Relaxed structures: TaPt2

In TaPt2, one Pt atom in 18 was replaced by Al or Co. All runs used one cell of 27 atoms, in which the atoms and the lattice relaxed.

TaPt2 (I4/mmm), relaxed in HSE06:
{"group": "I4/mmm", "cell": {"a": 3.38, "c": 8.431}, "sites": [["Pt", "4e", 0, 0, 0.3383], ["Ta", "2a", 0, 0, 0]]}

Al substituting for Pt in TaPt2 (I4/mmm), 1 in 18, relaxed in r2SCAN:
{"group": "I4mm", "cell": {"a": 10.181, "c": 8.417}, "sites": [["Al", "2a", 0, 0, 0.012], ["Pt", "2a", 0, 0, 0.6923], ["Pt", "8c", 0.1555, 0.1555, 0.1716], ["Pt", "8c", 0.1693, 0.1693, 0.5016], ["Pt", "8d", 0, 0.3228, 0.9882], ["Pt", "8d", 0, 0.3432, 0.663], ["Ta", "2a", 0, 0, 0.3604], ["Ta", "8c", 0.1727, 0.1727, 0.8268], ["Ta", "8d", 0, 0.3351, 0.3327]]}

Al substituting for Pt in TaPt2 (I4/mmm), 1 in 18, relaxed in PBEsol:
{"group": "I4mm", "cell": {"a": 10.131, "c": 8.377}, "sites": [["Al", "2a", 0, 0, 0.0106], ["Pt", "2a", 0, 0, 0.69], ["Pt", "8c", 0.1559, 0.1559, 0.1706], ["Pt", "8c", 0.1695, 0.1695, 0.5016], ["Pt", "8d", 0, 0.324, 0.9897], ["Pt", "8d", 0, 0.3419, 0.6634], ["Ta", "2a", 0, 0, 0.3595], ["Ta", "8c", 0.1728, 0.1728, 0.827], ["Ta", "8d", 0, 0.3351, 0.3327]]}

Al substituting for Pt in TaPt2 (I4/mmm), 1 in 18, relaxed in HSE06:
{"group": "I4mm", "cell": {"a": 10.16, "c": 8.398}, "sites": [["Al", "2a", 0, 0, 0.0127], ["Pt", "2a", 0, 0, 0.6922], ["Pt", "8c", 0.1558, 0.1558, 0.1712], ["Pt", "8c", 0.169, 0.169, 0.5015], ["Pt", "8d", 0, 0.323, 0.9884], ["Pt", "8d", 0, 0.3429, 0.6631], ["Ta", "2a", 0, 0, 0.3599], ["Ta", "8c", 0.1728, 0.1728, 0.827], ["Ta", "8d", 0, 0.3351, 0.3326]]}

Co substituting for Pt in TaPt2 (I4/mmm), 1 in 18, relaxed in r2SCAN:
{"group": "I4mm", "cell": {"a": 10.117, "c": 8.449}, "sites": [["Co", "2a", 0, 0, 0.9704], ["Pt", "2a", 0, 0, 0.6601], ["Pt", "8c", 0.1524, 0.1524, 0.1649], ["Pt", "8c", 0.1742, 0.1742, 0.4917], ["Pt", "8d", 0, 0.3243, 0.6784], ["Pt", "8d", 0, 0.345, 0.0016], ["Ta", "2a", 0, 0, 0.3419], ["Ta", "8c", 0.1603, 0.1603, 0.838], ["Ta", "8d", 0, 0.3323, 0.3324]]}

Co substituting for Pt in TaPt2 (I4/mmm), 1 in 18, relaxed in PBEsol:
{"group": "I4mm", "cell": {"a": 10.07, "c": 8.407}, "sites": [["Co", "2a", 0, 0, 0.9714], ["Pt", "2a", 0, 0, 0.6611], ["Pt", "8c", 0.153, 0.153, 0.165], ["Pt", "8c", 0.1738, 0.1738, 0.493], ["Pt", "8d", 0, 0.3253, 0.6771], ["Pt", "8d", 0, 0.344, 0.0012], ["Ta", "2a", 0, 0, 0.342], ["Ta", "8c", 0.1607, 0.1607, 0.8376], ["Ta", "8d", 0, 0.3323, 0.3325]]}

Co substituting for Pt in TaPt2 (I4/mmm), 1 in 18, relaxed in HSE06:
{"group": "I4mm", "cell": {"a": 10.088, "c": 8.441}, "sites": [["Co", "2a", 0, 0, 0.9695], ["Pt", "2a", 0, 0, 0.6593], ["Pt", "8c", 0.1529, 0.1529, 0.165], ["Pt", "8c", 0.1738, 0.1738, 0.4914], ["Pt", "8d", 0, 0.3241, 0.6787], ["Pt", "8d", 0, 0.3452, 0.0015], ["Ta", "2a", 0, 0, 0.3415], ["Ta", "8c", 0.1599, 0.1599, 0.8386], ["Ta", "8d", 0, 0.3323, 0.3322]]}
